Computed properties of TaRh2Al (P4/mmm)

The starting structure is a calculated one from the Alexandria database (agm003186224).

How was it computed?
Our DFT code relaxed the cell in r2SCAN, with our DFT code's soft PAW datasets, plane waves to 500 eV, Gaussian smearing of 0.1 eV. A copy was also relaxed with the hybrid HSE06 (our DFT code) and PBEsol (our DFT code).

Computing times, on virtual CPUs of a shared Intel Xeon server
Method | k-points | One run
r2SCAN (our DFT code) | 12×12×5 | 91 s on 1 CPU
r2SCAN (VASP) | 12×12×5 | not given
PBEsol (our DFT code) | 12×12×5 | 63 s on 1 CPU
LAK (VASP) | 12×12×5 | not given
HSE06 (our DFT code) | 10×10×4 | 82 s on 2 CPUs
PBEsol+DMFT (w2dynamics) | 16×16×8 | not given
One run is the wall time to compute the 4-atom cell from scratch, at fixed geometry with those k-points, plus any analysis of its bands, orbitals and charges, which differs between methods. DMFT's k-points and times are for primitive cells, which can have fewer atoms, and one run covers its bands and all the iterations of its loop.

HSE06 tends to make a metal's bands too wide and its moments too large, so a GGA is often nearer to measurement. The density of states is a broadened average over interpolated bands, and can be 20% or more from the value at the Fermi level itself. The k-mesh alone can make changes of about 3% in the density of states, so its trend here is hardly resolved.

Where are the atoms?
{"space_group": "P4/mmm (No. 123)", "abc_angstrom": [2.885, 2.885, 6.916], "angles": [90, 90, 90], "sites": [["Al", "1d", 0.5, 0.5, 0.5], ["Rh", "2g", 0, 0, 0.2745], ["Ta", "1c", 0.5, 0.5, 0]]}

What does the calculation predict?
Property | Method and value
Formation energy (eV/atom) | r2SCAN gives −0.861, HSE06 gives −1.016, PBEsol gives −0.813
Volume per atom (Å³) | r2SCAN gives 14.39, HSE06 gives 14.27, PBEsol gives 14.24
Bulk modulus (GPa) | HSE06 gives 244, PBEsol gives 238
Density of states at E_F (states/eV per atom) | r2SCAN gives 0.48, HSE06 gives 0.37, PBEsol gives 0.50
Shear modulus (GPa) | HSE06 gives 119, PBEsol gives 117
Debye temperature from elasticity (K) | HSE06 gives 431, PBEsol gives 427

It has no band gap in r2SCAN, and the states at the Fermi level are mainly Ta d and Rh d. It has none in HSE06 either. Dynamical mean-field theory (PBEsol+DMFT in w2dynamics; U = 4.5 eV and J = 0.67 eV on Rh d) describes the paramagnet at 600 K. Such results depend on U and J. The paramagnet is a Fermi liquid. It has a mass enhancement of 1.0 and no large unscreened d moment.

What is known of its stability?
At 0 K, PBEsol finds no imaginary vibration at the zone centre.